Orthorhombic KZn2F5 from first principles

KZn2F5 was built from KCd2F5 (Immm) by replacing Cd by Zn.

r2SCAN: meta-GGA DFT (VASP), gave the structure
HSE06: hybrid DFT (VASP), at the r2SCAN geometry
PBEsol: plane-wave DFT (Quantum ESPRESSO), relaxed for itself
PET-MAD-S 1.6: machine-learned potential, relaxed for itself

Computing times, on virtual CPUs of a shared AMD EPYC server
Method | k-points | One run
r2SCAN (VASP) | 7×7×7 | not given
r2SCAN (GPAW) | 7×7×7 | 13 min on 8 CPUs
PBEsol (Quantum ESPRESSO) | 7×7×7 | not given
rSCAN (VASP) | 7×7×7 | not given
HSE06 (VASP) | 4×4×4 | not given
HSE06+BSE (VASP) | 6×6×6 | not given
PET-MAD-S 1.6 | n/a | under 1 s on 1 CPU
One run is the wall time to compute the 8-atom cell from scratch, at fixed geometry with those k-points, plus any analysis of its bands, orbitals and charges, which differs between methods. The time of a method with +BSE in its name includes its semilocal bands and screening, but not the run whose gap it borrows.

A machine-learned potential finds that this structure, once disturbed, distorts and gains at least 29 meV per atom.

Property | r2SCAN | HSE06 | PBEsol | PET-MAD-S 1.6
Band gap (eV) | 4.80 | 6.44 | 4.00 | n/a
Formation energy (eV/atom) | −2.660 | n/a | −2.379 | −2.679
Volume per atom (Å³) | 11.94 | n/a | 11.92 | 11.90
Harmonic-mean electron mass (m_e) | 0.485 | n/a | 0.464 | n/a

In r2SCAN the gap is indirect; the valence edge is mainly F p and Zn d; the conduction edge is mainly Zn s and F s. Excitons were added by the Bethe-Salpeter equation (HSE06+BSE, in VASP), on r2SCAN bands moved rigidly to the gap of HSE06. In tests, such excitons' binding energies lay 10 to 90% above those of published calculations. The ions are held still. In a polar crystal their screening weakens the real binding, at times severalfold if it is well under 1 eV. The equation's k-mesh and limited bands can put its refractive index 5% off, or 10% near the absorption edge. HSE06's gap is often 1 to 3 eV too narrow in a wide-gap crystal, and about 1 eV in a thin film, which puts the excitons too low by as much, and an index up to 15% too high. In HSE06+BSE, the lowest direct exciton's binding energy is 1.53 eV, the lowest bright exciton's energy is 5.72 eV and the mean refractive index at 589 nm is 1.56. The binding energy counts from the smallest direct gap, and that exciton is dark or weak.

At 0 K, PET-MAD-S 1.6 finds it unstable against strain.

The crystal is orthorhombic (Immm). Its primitive cell in fractional coordinates:
a, b, c = 3.241, 5.304, 6.368 Å; α, β, γ = 114.61°, 104.74°, 90°
F 0 0.5 0
F 0.6632 0.9156 0.3263
F 0.3368 0.0844 0.6737
F 0.6632 0.4107 0.3263
F 0.3368 0.5893 0.6737
K 0 0 0
Zn 0.181 0.681 0.362
Zn 0.819 0.319 0.638

Zn has 7 F at 2.01 to 2.17 Å.